Relaxed structures: TiWO5

Shear strain was applied to TiWO5 between [010] and [001]. The strain is the decrease of the right angle between them, in hundredths of a radian. Indices refer to the conventional cell of the ordered crystal (Pmn21). Only the atoms relaxed in the strained cells.

TiWO5 (Pmn21), +2.25% shear strain between [010] and [001], relaxed in r2SCAN (VASP):
{"group": "Pm", "cell": {"a": 3.873, "b": 3.792, "c": 12.579, "beta": 91.29}, "sites": [["O", "1a", 0.0017, 0, 0.308], ["O", "1a", 0.0103, 0, 0.6741], ["O", "1a", 0.4753, 0, 0.1521], ["O", "1a", 0.4998, 0, 0.8512], ["O", "1a", 0.9827, 0, 0.0082], ["O", "1b", 0.004, 0.5, 0.8082], ["O", "1b", 0.0111, 0.5, 0.5082], ["O", "1b", 0.5017, 0.5, 0.3535], ["O", "1b", 0.5244, 0.5, 0.653], ["O", "1b", 0.9877, 0.5, 0.1744], ["Ti", "1a", 0.9397, 0, 0.8534], ["Ti", "1b", 0.0618, 0.5, 0.3542], ["W", "1a", 0.9307, 0, 0.1505], ["W", "1b", 0.0691, 0.5, 0.651]]}

TiWO5 (Pmn21), +2.25% shear strain between [010] and [001], relaxed in PBE (VASP):
{"group": "Pm", "cell": {"a": 3.919, "b": 3.814, "c": 12.693, "beta": 91.29}, "sites": [["O", "1a", 0.0008, 0, 0.3075], ["O", "1a", 0.0112, 0, 0.6731], ["O", "1a", 0.4777, 0, 0.1515], ["O", "1a", 0.5044, 0, 0.8525], ["O", "1a", 0.9827, 0, 0.0083], ["O", "1b", 0.0045, 0.5, 0.8077], ["O", "1b", 0.0109, 0.5, 0.5084], ["O", "1b", 0.4967, 0.5, 0.3551], ["O", "1b", 0.5222, 0.5, 0.6526], ["O", "1b", 0.9872, 0.5, 0.1734], ["Ti", "1a", 0.9378, 0, 0.854], ["Ti", "1b", 0.0633, 0.5, 0.3548], ["W", "1a", 0.9308, 0, 0.1503], ["W", "1b", 0.0697, 0.5, 0.6508]]}

TiWO5 (Pmn21), +4.5% shear strain between [010] and [001], relaxed in r2SCAN (VASP):
{"group": "Pm", "cell": {"a": 3.874, "b": 3.792, "c": 12.582, "beta": 92.58}, "sites": [["O", "1a", 0.004, 0, 0.308], ["O", "1a", 0.0094, 0, 0.6739], ["O", "1a", 0.4747, 0, 0.1518], ["O", "1a", 0.501, 0, 0.8497], ["O", "1a", 0.979, 0, 0.0081], ["O", "1b", 0.0075, 0.5, 0.8084], ["O", "1b", 0.0085, 0.5, 0.5083], ["O", "1b", 0.502, 0.5, 0.3543], ["O", "1b", 0.5246, 0.5, 0.6536], ["O", "1b", 0.9864, 0.5, 0.1745], ["Ti", "1a", 0.9409, 0, 0.853], ["Ti", "1b", 0.0623, 0.5, 0.3546], ["W", "1a", 0.9302, 0, 0.1503], ["W", "1b", 0.0696, 0.5, 0.6513]]}

TiWO5 (Pmn21), +4.5% shear strain between [010] and [001], relaxed in PBE (VASP):
{"group": "Pm", "cell": {"a": 3.919, "b": 3.814, "c": 12.695, "beta": 92.58}, "sites": [["O", "1a", 0.003, 0, 0.3075], ["O", "1a", 0.0106, 0, 0.6729], ["O", "1a", 0.4771, 0, 0.1511], ["O", "1a", 0.5055, 0, 0.8508], ["O", "1a", 0.9789, 0, 0.0083], ["O", "1b", 0.008, 0.5, 0.808], ["O", "1b", 0.0084, 0.5, 0.5084], ["O", "1b", 0.4969, 0.5, 0.3562], ["O", "1b", 0.5225, 0.5, 0.6532], ["O", "1b", 0.9862, 0.5, 0.1735], ["Ti", "1a", 0.939, 0, 0.8536], ["Ti", "1b", 0.0636, 0.5, 0.3553], ["W", "1a", 0.9303, 0, 0.1501], ["W", "1b", 0.0701, 0.5, 0.6511]]}

TiWO5 (Pmn21), +6.75% shear strain between [010] and [001], relaxed in r2SCAN (VASP):
{"group": "Pm", "cell": {"a": 3.875, "b": 3.792, "c": 12.586, "beta": 93.87}, "sites": [["O", "1a", 0.0059, 0, 0.3081], ["O", "1a", 0.0087, 0, 0.6737], ["O", "1a", 0.4737, 0, 0.1514], ["O", "1a", 0.5026, 0, 0.848], ["O", "1a", 0.9746, 0, 0.0082], ["O", "1b", 0.0064, 0.5, 0.5083], ["O", "1b", 0.0116, 0.5, 0.8089], ["O", "1b", 0.502, 0.5, 0.3551], ["O", "1b", 0.5252, 0.5, 0.6543], ["O", "1b", 0.9849, 0.5, 0.1746], ["Ti", "1a", 0.9424, 0, 0.8527], ["Ti", "1b", 0.0625, 0.5, 0.3551], ["W", "1a", 0.9291, 0, 0.1501], ["W", "1b", 0.0704, 0.5, 0.6516]]}

TiWO5 (Pmn21), +6.75% shear strain between [010] and [001], relaxed in PBE (VASP):
{"group": "Pm", "cell": {"a": 3.921, "b": 3.814, "c": 12.699, "beta": 93.87}, "sites": [["O", "1a", 0.0048, 0, 0.3076], ["O", "1a", 0.0101, 0, 0.6727], ["O", "1a", 0.4762, 0, 0.1507], ["O", "1a", 0.5072, 0, 0.8489], ["O", "1a", 0.9746, 0, 0.0083], ["O", "1b", 0.0062, 0.5, 0.5085], ["O", "1b", 0.012, 0.5, 0.8084], ["O", "1b", 0.4969, 0.5, 0.3571], ["O", "1b", 0.5229, 0.5, 0.6539], ["O", "1b", 0.9851, 0.5, 0.1736], ["Ti", "1a", 0.9406, 0, 0.8533], ["Ti", "1b", 0.0637, 0.5, 0.3557], ["W", "1a", 0.9293, 0, 0.1499], ["W", "1b", 0.0704, 0.5, 0.6515]]}
